Relaxed structures: YFeCo3B

In YFeCo3B, one B atom in 6 was replaced by C, O or Al. All runs used one cell of 36 atoms, in which the atoms and the lattice relaxed.

YFeCo3B (P6/mmm), spin-polarized, relaxed in r2SCAN:
{"group": "P6/mmm", "cell": {"a": 5.039, "c": 6.777}, "sites": [["B", "2d", "1/3", "2/3", 0.5], ["Co", "6i", 0, 0.5, 0.2871], ["Fe", "2c", "1/3", "2/3", 0], ["Y", "1a", 0, 0, 0], ["Y", "1b", 0, 0, 0.5]]}

YFeCo3B (P6/mmm), spin-polarized, relaxed in PBEsol:
{"group": "P6/mmm", "cell": {"a": 4.974, "c": 6.705}, "sites": [["B", "2d", "1/3", "2/3", 0.5], ["Co", "6i", 0, 0.5, 0.2871], ["Fe", "2c", "1/3", "2/3", 0], ["Y", "1a", 0, 0, 0], ["Y", "1b", 0, 0, 0.5]]}

C substituting for B in YFeCo3B (P6/mmm), 1 in 6, spin-polarized, relaxed in r2SCAN:
{"group": "R32", "cell": {"a": 8.731, "c": 20.209}, "sites": [["B", "6c", 0, 0, 0.1667], ["B", "9e", 0, 0.3368, 0.5], ["C", "3b", 0, 0, 0.5], ["Co", "18f", 0, 0.1651, 0.4321], ["Co", "18f", 0.0011, 0.1673, 0.9045], ["Co", "18f", 0.0011, 0.1669, 0.7619], ["Fe", "3a", 0, 0, 0], ["Fe", "6c", 0, 0, 0.3342], ["Fe", "9d", 0, 0.3343, 0], ["Y", "9d", 0, 0.6662, 0], ["Y", "9e", 0, 0.6668, 0.5]]}

C substituting for B in YFeCo3B (P6/mmm), 1 in 6, spin-polarized, relaxed in PBEsol:
{"group": "R32", "cell": {"a": 8.62, "c": 20.012}, "sites": [["B", "6c", 0, 0, 0.3333], ["B", "9d", 0, 0.338, 0], ["C", "3a", 0, 0, 0], ["Co", "18f", 0, 0.165, 0.0675], ["Co", "18f", 0.0006, 0.1666, 0.7382], ["Co", "18f", 0.0006, 0.167, 0.5954], ["Fe", "3b", 0, 0, 0.5], ["Fe", "6c", 0, 0, 0.1656], ["Fe", "9e", 0, 0.3347, 0.5], ["Y", "9d", 0, 0.6641, 0], ["Y", "9e", 0, 0.6666, 0.5]]}

O substituting for B in YFeCo3B (P6/mmm), 1 in 6, spin-polarized, relaxed in r2SCAN:
{"group": "R32", "cell": {"a": 8.745, "c": 20.345}, "sites": [["B", "6c", 0, 0, 0.3339], ["B", "9d", 0, 0.3388, 0], ["Co", "18f", 0, 0.1669, 0.9283], ["Co", "18f", 0.0029, 0.1682, 0.7374], ["Co", "18f", 0.003, 0.1685, 0.5954], ["Fe", "3b", 0, 0, 0.5], ["Fe", "6c", 0, 0, 0.1683], ["Fe", "9e", 0, 0.3358, 0.5], ["O", "3a", 0, 0, 0], ["Y", "9d", 0, 0.6588, 0], ["Y", "9e", 0, 0.6683, 0.5]]}

O substituting for B in YFeCo3B (P6/mmm), 1 in 6, spin-polarized, relaxed in PBEsol:
{"group": "R32", "cell": {"a": 8.624, "c": 20.072}, "sites": [["B", "6c", 0, 0, 0.1664], ["B", "9e", 0, 0.3387, 0.5], ["Co", "18f", 0.0002, 0.1674, 0.5704], ["Co", "18f", 0.0006, 0.1671, 0.0955], ["Co", "18f", 0.0006, 0.1668, 0.2375], ["Fe", "3a", 0, 0, 0], ["Fe", "6c", 0, 0, 0.3328], ["Fe", "9d", 0, 0.3364, 0], ["O", "3b", 0, 0, 0.5], ["Y", "9d", 0, 0.6678, 0], ["Y", "9e", 0, 0.6626, 0.5]]}

Al substituting for B in YFeCo3B (P6/mmm), 1 in 6, spin-polarized, relaxed in r2SCAN:
{"group": "R32", "cell": {"a": 8.749, "c": 20.822}, "sites": [["Al", "3b", 0, 0, 0.5], ["B", "6c", 0, 0, 0.1669], ["B", "9e", 0, 0.3208, 0.5], ["Co", "18f", 0.0003, 0.174, 0.5804], ["Co", "18f", 0.0018, 0.1689, 0.2363], ["Co", "18f", 0.0021, 0.1671, 0.0962], ["Fe", "3a", 0, 0, 0], ["Fe", "6c", 0, 0, 0.3292], ["Fe", "9d", 0, 0.3264, 0], ["Y", "9d", 0, 0.6653, 0], ["Y", "9e", 0, 0.6598, 0.5]]}

Al substituting for B in YFeCo3B (P6/mmm), 1 in 6, spin-polarized, relaxed in PBEsol:
{"group": "R32", "cell": {"a": 8.626, "c": 20.58}, "sites": [["Al", "3a", 0, 0, 0], ["B", "6c", 0, 0, 0.333], ["B", "9d", 0, 0.3148, 0], ["Co", "18f", 0.0001, 0.1728, 0.0819], ["Co", "18f", 0.0023, 0.1702, 0.7355], ["Co", "18f", 0.003, 0.1683, 0.5969], ["Fe", "3b", 0, 0, 0.5], ["Fe", "6c", 0, 0, 0.1723], ["Fe", "9e", 0, 0.3236, 0.5], ["Y", "9d", 0, 0.6597, 0], ["Y", "9e", 0, 0.665, 0.5]]}
